Relaxed structures: MoNi4

In MoNi4, a fraction x of the Mo atoms was replaced by W. Every composition used one cell of 10 atoms with 2 of these sites, and the atoms and the lattice relaxed.

MoNi4 (C2/m), spin-polarized, relaxed in r2SCAN:
{"group": "C2/m", "cell": {"a": 4.447, "b": 2.563, "c": 10.408, "beta": 98.26}, "sites": [["Mo", "2a", 0, 0, 0], ["Ni", "4i", 0.0957, 0.5, 0.7869], ["Ni", "4i", 0.1982, 0, 0.5945]]}

MoNi4 (C2/m), spin-polarized, relaxed in PBEsol:
{"group": "C2/m", "cell": {"a": 4.419, "b": 2.557, "c": 10.322, "beta": 98.12}, "sites": [["Mo", "2a", 0, 0, 0], ["Ni", "4i", 0.096, 0.5, 0.7887], ["Ni", "4i", 0.1984, 0, 0.5952]]}

MoWNi8 (P2/m), spin-polarized, relaxed in PBEsol:
{"group": "P2/m", "cell": {"a": 4.442, "b": 2.575, "c": 10.286, "beta": 98.14}, "sites": [["Mo", "1e", 0.5, 0.5, 0], ["Ni", "2m", 0.1983, 0, 0.5952], ["Ni", "2m", 0.4032, 0, 0.2115], ["Ni", "2n", 0.0951, 0.5, 0.789], ["Ni", "2n", 0.3015, 0.5, 0.405], ["W", "1a", 0, 0, 0]]}

WNi4 (C2/m), spin-polarized, relaxed in r2SCAN:
{"group": "C2/m", "cell": {"a": 4.417, "b": 2.647, "c": 10.291, "beta": 97.15}, "sites": [["Ni", "4i", 0.0936, 0.5, 0.7873], ["Ni", "4i", 0.1978, 0, 0.5943], ["W", "2a", 0, 0, 0]]}

WNi4 (C2/m), spin-polarized, relaxed in PBEsol:
{"group": "C2/m", "cell": {"a": 4.417, "b": 2.624, "c": 10.229, "beta": 97.4}, "sites": [["Ni", "4i", 0.0953, 0.5, 0.7887], ["Ni", "4i", 0.1987, 0, 0.5949], ["W", "2a", 0, 0, 0]]}

WNi4 (C2/m), spin-polarized, relaxed in HISS (doubtful):
{"group": "C2/m", "cell": {"a": 4.362, "b": 2.833, "c": 10.526, "beta": 92.13}, "sites": [["Ni", "4i", 0.0649, 0.5, 0.7897], ["Ni", "4i", 0.193, 0, 0.5967], ["W", "2a", 0, 0, 0]]}
